Tetragonal Mg3YPd4 from first principles

The starting structure is a calculated one from the Alexandria database (agm005926957).

Method
Structure relaxed by r2SCAN in our DFT code. Relaxed separately: PBEsol (our DFT code), the machine-learned potential PET-OMAD-S and OFR2 (VASP).

Computing times, on virtual CPUs of a shared AMD EPYC server
Method | k-points | One run
r2SCAN (our DFT code) | 8×8×6 | 48 s on 1 CPU
r2SCAN (VASP) | 8×8×6 | not given
PBEsol (our DFT code) | 8×8×6 | 43 s on 1 CPU
MS2 (VASP) | 8×8×6 | not given
OFR2 (VASP) | 8×8×6 | not given
HSE06 (our DFT code) | 7×7×5 | 39 s on 6 CPUs
PET-OMAD-S | n/a | under 1 s on 1 CPU
One run is the wall time to compute the 8-atom cell from scratch, at fixed geometry with those k-points, plus any analysis of its bands, orbitals and charges, which differs between methods.

OFR2 is an orbital-free form of r2SCAN, made for metals, which takes the density's Laplacian in place of the kinetic energy density. The density of states is a broadened average over interpolated bands, and can be 20% or more from the value at the Fermi level itself.

Structure
Tetragonal, P4/mmm (No. 123), with a = 4.659 Å, c = 6.377 Å
Mg 1b (0, 0, 1/2), 1c (1/2, 1/2, 0), 1d (1/2, 1/2, 1/2)
Y 1a (0, 0, 0)
Pd 4i (0, 1/2, 0.266)

Stability
At 0 K, PBEsol finds an imaginary vibration in a supercell of 144 atoms, which may only come from too few k-points.

Properties
Property | r2SCAN | PBEsol | PET-OMAD-S | OFR2
Formation energy (eV/atom) | −0.753 | −0.729 | −0.738 | −0.706
Volume per atom (Å³) | 17.31 | 16.98 | 16.98 | 16.96
Bulk modulus (GPa) | n/a | 101 | 95 | n/a
Density of states at E_F (states/eV per atom) | 0.34 | 0.36 | n/a | 0.35
Highest phonon at Γ (cm⁻¹) | n/a | 305 | 288 | n/a

It has no band gap in r2SCAN. It has none in HSE06 either.